Relaxed structures: ErSeI

Sheets with different numbers of (001) layers were taken from layered ErSeI, stacked as in the bulk. Each sheet stands free in vacuum, and its atoms and in-plane lattice relaxed.

A sheet of ErSeI (Pmmn), 1 layer, spin-polarized, not the ground state, relaxed in rVV10:
6
Lattice="5.639 0 0 0 4.2481 0 0 0 19.6567" pbc="T T F"
I 0 2.124 6.495
Er 0 0 8.673
Se 2.819 0 9.032
Se 0 2.124 10.625
Er 2.819 2.124 10.984
I 2.819 0 13.162

A sheet of ErSeI (Pmmn), 1 layer, spin-polarized, not the ground state, relaxed in r2SCAN+D3(BJ):
6
Lattice="5.5665 0 0 0 4.1915 0 0 0 19.6567" pbc="T T F"
I 0 2.096 6.537
Er 0 0 8.696
Se 2.783 0 9.051
Se 0 2.096 10.605
Er 2.783 2.096 10.961
I 2.783 0 13.12

A sheet of ErSeI (Pmmn), 2 layers, spin-polarized, not the ground state, relaxed in rVV10:
12
Lattice="5.6552 0 0 0 4.2579 0 0 0 28.3272" pbc="T T F"
I 0 2.129 6.497
Er 0 0 8.671
Se 2.828 0 9.003
Se 0 2.129 10.626
Er 2.828 2.129 10.944
I 2.828 0 13.116
I 0 2.129 15.211
Er 0 0 17.384
Se 2.828 0 17.701
Se 0 2.129 19.324
Er 2.828 2.129 19.656
I 2.828 0 21.83

A sheet of ErSeI (Pmmn), 2 layers, spin-polarized, not the ground state, relaxed in r2SCAN+D3(BJ):
12
Lattice="5.5731 0 0 0 4.1761 0 0 0 28.3272" pbc="T T F"
I 0 2.088 6.399
Er 0 0 8.572
Se 2.787 0 8.894
Se 0 2.088 10.493
Er 2.787 2.088 10.81
I 2.787 0 12.974
I 0 2.088 15.353
Er 0 0 17.517
Se 2.787 0 17.834
Se 0 2.088 19.433
Er 2.787 2.088 19.755
I 2.787 0 21.928
